Orthorhombic TiSnTe4 from first principles

The starting structure is that of SnS2 (Fd-3m), with S replaced by Te and half of the Sn replaced by Ti in one ordered arrangement.

How was it computed?
Structure relaxed by PBE in the program GPAW. Relaxed separately: the machine-learned potential PET-OMAD-S.

Computing times, on virtual CPUs of a shared server
Method | k-points | One run
PBE (GPAW) | 5×5×5 | 2 min on 8 CPUs
PET-OMAD-S | n/a | under 1 s on 1 CPU
One run is the wall time to compute the 12-atom cell from scratch, at fixed geometry with those k-points, plus any analysis of its bands, orbitals and charges, which differs between methods.

The density of states is a broadened average over interpolated bands, and can be 20% or more from the value at the Fermi level itself.

Where are the atoms?
The crystal is orthorhombic (Imma). Its primitive cell in extended XYZ format, in Å:
12
Lattice="-3.8421 4.2051 5.9295 3.8421 -4.2051 5.9295 3.8421 4.2051 -5.9295" pbc="T T T"
Ti 1.921 -2.103 2.965
Ti 1.921 2.103 -2.965
Sn 0 0 5.929
Sn 3.842 0 0
Te 3.842 -0.085 3.031
Te 0 0.085 8.96
Te 2.135 2.103 6.11
Te 1.707 6.308 0.18
Te 0 4.29 2.899
Te 3.842 4.12 -3.031
Te 1.707 2.103 -0.18
Te 2.135 -2.103 5.749

What does the calculation predict?
Property | PBE | PET-OMAD-S
Formation energy (eV/atom) | −0.373 | −0.381
Volume per atom (Å³) | 31.93 | 29.77
Bulk modulus (GPa) | n/a | 27
Density of states within 0.4 eV of E_F (states/eV per atom) | 0.63 | n/a

It has no band gap in PBE, and the states at the Fermi level are mainly Te p and Ti d.

What is known of its stability?
At 0 K, PET-OMAD-S finds no imaginary vibration at the zone centre.